Ta3NbS8 (P-3m1)

Ta3NbS8 was modelled from TaS2 (P-3m1) by replacing 25% of the Ta by Nb in an ordered pattern.

r2SCAN+D3(BJ): meta-GGA DFT (our DFT code), gave the structure
rVV10: plane-wave DFT (our DFT code), relaxed for itself

Computing times, on virtual CPUs of a shared Intel Xeon (Granite Rapids) server
Method | k-points | One run
r2SCAN+D3(BJ) (our DFT code) | 5×5×5 | 67 s on 1 CPU
rVV10 (our DFT code) | 5×5×5 | 40 s on 1 CPU
r2SCAN (VASP) | 5×5×5 | not given
One run is the wall time to compute the 12-atom cell from scratch, at fixed geometry with those k-points, plus any analysis of its bands, orbitals and charges, which differs between methods.

The formation energy's elemental references include the S8 molecule. The density of states is a broadened average over interpolated bands, and can be 20% or more from the value at the Fermi level itself.

The crystal is trigonal (P-3m1). Its primitive cell in fractional coordinates:
a, b, c = 5.932, 6.733, 6.733 Å; α, β, γ = 60°, 90°, 90°
S 0.7437 0.1678 0.1678
S 0.7437 0.1678 0.6643
S 0.7437 0.6643 0.1678
S 0.7448 0.6667 0.6667
S 0.2563 0.8322 0.3357
S 0.2563 0.8322 0.8322
S 0.2552 0.3333 0.3333
S 0.2563 0.3357 0.8322
Nb 0 0 0
Ta 0 0 0.5
Ta 0 0.5 0
Ta 0 0.5 0.5

Property | Method and value
Formation energy (eV/atom) | r2SCAN+D3(BJ) gives −1.265, rVV10 gives −1.144
Volume per atom (Å³) | r2SCAN+D3(BJ) gives 19.41, rVV10 gives 19.99
Bulk modulus (GPa) | rVV10 gives 47
Density of states within 0.4 eV of E_F (states/eV per atom) | r2SCAN+D3(BJ) gives 0.47, rVV10 gives 0.51
Shear modulus (GPa) | rVV10 gives 30

It has no band gap in r2SCAN+D3(BJ), and the states at the Fermi level are mainly Ta d, S p and Nb d.

At 0 K, r2SCAN+D3(BJ) finds no imaginary vibration at the zone centre.